Co2NiAg (P21/m)

This crystal was built from Co2NiCu (P21/m; itself made from Cu by substitution) by replacing Cu by Ag.

Method
We optimised the atoms and lattice with plane-wave PBEsol in our DFT code, keeping the symmetry. We then ran the hybrid HSE12s (our DFT code) and r2SCAN (VASP) on the result. For comparison we relaxed it with the machine-learned potential PET-OMat-S.

Computing times, on virtual CPUs of a shared AMD EPYC server
Method | k-points | One run
PBEsol (our DFT code) | 8×14×4 | 2.3 min on 1 CPU
r2SCAN (VASP) | 8×14×4 | not given
HSE12s (our DFT code) | 7×11×3 | 3 min on 8 CPUs
HSE06 (our DFT code) | 7×11×3 | 3 min on 8 CPUs
PET-OMat-S | n/a | under 1 s on 1 CPU
PBEsol+DMFT (w2dynamics) | 14×8×4 | not given
One run is the wall time to compute the 8-atom cell from scratch, at fixed geometry with those k-points, plus any analysis of its bands, orbitals and charges, which differs between methods. DMFT's k-points and times are for primitive cells, which can have fewer atoms, and one run covers its bands and all the iterations of its loop.

HSE12s tends to make a metal's bands too wide and its moments too large, so a GGA is often nearer to measurement. HSE12s is a refit of the screened hybrid HSE06, with more exact exchange of half the range. The density of states is a broadened average over interpolated bands, and can be 20% or more from the value at the Fermi level itself. The spins were started parallel, and another order may lie lower. A review of the runs doubts the spin moment per atom and density of states from HSE12s (our DFT code), as the run may have ended in a false, metastable or unconverged electronic or spin state.

Structure
The crystal is monoclinic (P21/m). Its primitive cell in extended XYZ format, in Å:
8
Lattice="4.525 0 -0.0268 0 2.5869 0 -1.5342 0 8.2557" pbc="T T T"
Co 1.112 0.647 6.144
Co 0.495 1.94 4.196
Co 2.495 0.647 4.033
Co 1.879 1.94 2.085
Ni 1.756 1.94 8.17
Ni 1.235 0.647 0.058
Ag 4.141 0.647 2.029
Ag -1.15 1.94 6.2

Stability
At 0 K, PBEsol finds no imaginary vibration at the zone centre. In PBEsol it is unstable against its elements.

Properties
Property | Method and value
Formation energy (eV/atom) | PBEsol gives 0.285, PET-OMat-S gives 0.276
Spin moment per atom (μB) | PBEsol gives 0.97, HSE12s gives 1.32, r2SCAN gives 1.08
Volume per atom (Å³) | PBEsol gives 12.07, PET-OMat-S gives 12.62
Bulk modulus (GPa) | PBEsol gives 184, PET-OMat-S gives 151
Density of states at E_F (states/eV per atom) | PBEsol gives 1.07, HSE12s gives 0.24, r2SCAN gives 0.89
Shear modulus (GPa) | PBEsol gives 74, PET-OMat-S gives 59
Debye temperature from elasticity (K) | PBEsol gives 401, PET-OMat-S gives 359

It has no band gap in PBEsol, and the states at the Fermi level are mainly Co d and Ni d. It has none in HSE12s either. Dynamical mean-field theory (PBEsol+DMFT in w2dynamics; U = 7.3 eV and J = 0.88 eV on Co d; U = 8.5 eV and J = 0.93 eV on Ni d) describes the paramagnet at 600 K. Such results depend on U and J. The paramagnet is a metal whose quasiparticles are damped, so its mass enhancement is rough. It has a mass enhancement of 3.1 and unscreened d moments of up to 1.2 μB.